Tetragonal Ba2Mg from first principles

This crystal was derived from Ba2Al (I4/mmm) by replacing Al by Mg.

Method
Structure relaxed by PBEsol in our DFT code. Relaxed separately: the hybrid HSE06 (our DFT code).

Computing times, on virtual CPUs of a shared AMD EPYC server
Method | k-points | One run
PBEsol (our DFT code) | 10×10×10 | 35 s on 1 CPU
r2SCAN (our DFT code) | 10×10×10 | 50 s on 2 CPUs
HSE06 (our DFT code) | 8×8×8 | 34 s on 6 CPUs
One run is the wall time to compute the 3-atom cell from scratch, at fixed geometry with those k-points, plus any analysis of its bands, orbitals and charges, which differs between methods.

The plasma energy is the unscreened one, from the bands' slopes on the Fermi surface, which was sampled on a fine grid of its own, and not on the k-mesh. It is not the plasmon's energy, which is shifted by transitions between bands. Among metals that have been measured, Drude fits to optical data mostly come within 10% of such values for simple and noble metals. They are up to about 40% lower for transition metals and their compounds, and lower still for strongly correlated ones. The mean over directions is a root mean square. The resistivity is only the part that phonons cause in a perfect, ordered crystal, by the Boltzmann equation with harmonic phonons and no thermal expansion. In tests, half of 74 compounds measured 1.1 to 2 times r2SCAN's value, or 1.2 to 2.1 times PBEsol's, in part from their defects. A quarter measured more, carbides often several times as much, and a few about a third less than was computed. The mean over directions is the inverse of the mean conductivity, and is near a polycrystal's value. HSE06 tends to make a metal's bands too wide and its moments too large, so a GGA is often nearer to measurement.

Structure
The crystal is tetragonal (I4/mmm). Its primitive cell in POSCAR format:
Ba2Mg
1.0
0 -4.3281 0
-4.3281 0 0
2.164 -2.164 -7.428
Mg Ba
1 2
Direct
0 0 0
0.3619 0.6381 0.2762
0.6381 0.3619 0.7238

Stability
At 0 K, PBEsol finds no imaginary vibration in a supercell of 81 atoms.

Properties
Property | PBEsol | HSE06
Formation energy (eV/atom) | −0.043 | −0.052
Volume per atom (Å³) | 46.38 | 50.94
Resistivity from phonons at 300 K (mean over directions), in μΩ cm | 53.0 | n/a
Drude plasma energy (mean over directions), in eV | 3.09 | n/a

It has no band gap in PBEsol. It has none in HSE06 either. Local-orbital LDA in the program SIESTA disagrees on the volume per atom, giving 40.77 Å³.